CdAl2SnO6 (P-3m1)

CdAl2SnO6 was derived from ZnAl2SnO6 (P-3m1; itself made from InGaO3 by substitution) by replacing Zn by Cd.

How was it computed?
We optimised the atoms and lattice with plane-wave PBE+D3(BJ) in VASP, keeping the symmetry. For comparison we relaxed it with the machine-learned potential MACE-MPA-0+D3(BJ).

Computing times, on virtual CPUs of a shared server
Method | k-points | One run
PBE+D3(BJ) (VASP) | 13×13×3 | 3.3 min on 2 CPUs
MACE-MPA-0+D3(BJ) | n/a | under 1 s on 1 CPU
One run is the wall time to compute the 10-atom cell from scratch, at fixed geometry with those k-points, plus any analysis of its bands, orbitals and charges, which differs between methods.

Where are the atoms?
The crystal is trigonal (P-3m1). Its primitive cell in extended XYZ format, in Å:
10
Lattice="1.5939 -2.7606 0 1.5939 2.7606 0 0 0 13.3252" pbc="T T T"
O 1.594 -0.92 5.641
O 1.594 0.92 11.98
O 1.594 0.92 7.684
O 1.594 -0.92 1.345
O 0 0 3.524
O 0 0 9.801
Al 1.594 0.92 10.267
Al 1.594 -0.92 3.058
Cd 0 0 0
Sn 0 0 6.663

Al has 4 O at 1.71 to 1.90 Å; Cd has 6 O at 2.28 Å; Sn has 6 O at 2.10 Å.

What does the calculation predict?
Formation energy (eV/atom): PBE+D3(BJ) gives −2.070, MACE-MPA-0+D3(BJ) gives −2.242
Volume per atom (Å³): PBE+D3(BJ) gives 11.73, MACE-MPA-0+D3(BJ) gives 11.65
Bulk modulus (GPa): MACE-MPA-0+D3(BJ) gives 120

It has no band gap in PBE+D3(BJ).

What is known of its stability?
At 0 K, MACE-MPA-0+D3(BJ) finds no imaginary vibration in a supercell of 40 atoms.